Computed properties of HgBe7Te8 (Pm)

This crystal was built from HgZn7Te8 (Pm; itself made from ZnTe by substitution) by replacing Zn by Be.

How was it computed?
We optimised the atoms and lattice with plane-wave r2SCAN in VASP, keeping the symmetry. We then ran the hybrid HSE06@PBE (GPAW) on the result.

Computing times, on virtual CPUs of a shared server
Method | k-points | One run
r2SCAN (VASP) | 4×6×2 | not given
r2SCAN (GPAW) | 4×6×2 | 3.4 min on 8 CPUs
r2SCAN+D4 (VASP) | 4×6×2 | not given
HSE06@PBE (GPAW) | 2×4×1 | 85 s on 4 CPUs
One run is the wall time to compute the 16-atom cell from scratch, at fixed geometry with those k-points, plus any analysis of its bands, orbitals and charges, which differs between methods.

The HSE06@PBE k-mesh misses a band edge, which was reached by a step of 0.29 eV along the r2SCAN bands. Spin-orbit coupling is left out of the properties listed below, though the crystal holds Hg and Te.

Where are the atoms?
The crystal is monoclinic, Pm (No. 6), with a = 7.093 Å, b = 4.071 Å, c = 13.591 Å, β = 99.8°. Its sites are Be 1b (0.125, 1/2, 0.8719), 1b (0.367, 1/2, 0.6152), 1a (0.876, 0, 0.6198), 1a (0.125, 0, 0.3750), 1b (0.624, 1/2, 0.3755), 1b (0.885, 1/2, 0.1345), 1a (0.371, 0, 0.1296); Te 1b (0.404, 1/2, 0.7951), 1a (0.962, 0, 0.8038), 1a (0.184, 0, 0.5559), 1b (0.686, 1/2, 0.5611), 1b (0.941, 1/2, 0.3172), 1a (0.435, 0, 0.3146), 1a (0.696, 0, 0.0864), 1b (0.188, 1/2, 0.0617); Hg 1a (0.633, 0, 0.8827).

What is known of its stability?
At 0 K, the machine-learned potential SevenNet-0 finds no imaginary vibration in a supercell of 32 atoms.

What does the calculation predict?
Property | Method and value
Band gap (eV) | r2SCAN gives 1.39, HSE06@PBE gives 1.86
Formation energy (eV/atom) | r2SCAN gives −0.393
Volume per atom (Å³) | r2SCAN gives 24.17
Harmonic-mean electron mass (m_e) | r2SCAN gives 0.267

In r2SCAN the gap is indirect; the valence edge is mainly Te p; the conduction edge is mainly Hg s and Te p.